Crystal record: Pd2NiSn4 (C2/m)

The starting structure is a calculated one from the Alexandria database (agm005883975).

Method
r2SCAN: meta-GGA DFT (VASP), gave the structure
PBEsol: plane-wave DFT (VASP), relaxed for itself
MACE-MPA-0: machine-learned potential, relaxed for itself
optPBE-vdW: plane-wave DFT (VASP), relaxed for itself

Computing times, on virtual CPUs of a shared Intel Xeon server
Method | k-points | One run
r2SCAN (VASP) | 10×6×10 | not given
r2SCAN (GPAW) | 10×6×10 | 19 min on 8 CPUs
PBEsol (VASP) | 10×6×10 | not given
optPBE-vdW (VASP) | 10×6×10 | not given
MACE-MPA-0 | n/a | under 1 s on 1 CPU
One run is the wall time to compute the 7-atom cell from scratch, at fixed geometry with those k-points, plus any analysis of its bands, orbitals and charges, which differs between methods.

The properties listed below are for a state with no moment on Ni. optPBE-vdW is a nonlocal van der Waals functional whose exchange was fitted to molecular dimers. The density of states is a broadened average over interpolated bands, and can be 20% or more from the value at the Fermi level itself.

Structure
The crystal is monoclinic (C2/m). Its primitive cell in extended XYZ format, in Å:
7
Lattice="3.7085 0.021 -0.0031 -0.0376 6.6474 -0.0136 -1.832 -3.0871 5.7483" pbc="T T T"
Ni 0 0 0
Pd 0 0.367 2.881
Pd 1.839 3.214 2.851
Sn -0.012 2.355 1.077
Sn 1.851 1.226 4.655
Sn 0.015 -1.983 4.277
Sn 1.824 5.564 1.454

Properties
Property | Method and value
Formation energy (eV/atom) | r2SCAN gives −0.299, PBEsol gives −0.385, MACE-MPA-0 gives −0.343, optPBE-vdW gives −0.309
Volume per atom (Å³) | r2SCAN gives 20.22, PBEsol gives 19.67, MACE-MPA-0 gives 20.82, optPBE-vdW gives 21.08
Bulk modulus (GPa) | MACE-MPA-0 gives 72
Density of states at E_F (states/eV per atom) | r2SCAN gives 0.38, PBEsol gives 0.38, optPBE-vdW gives 0.42

It has no band gap in r2SCAN, and the states at the Fermi level are mainly Sn p, Ni d and Pd d. N12 in the program VASP has no result, as it relaxes the parent to another structure.

Stability
At 0 K, MACE-MPA-0 finds a vibration that is very soft or unstable.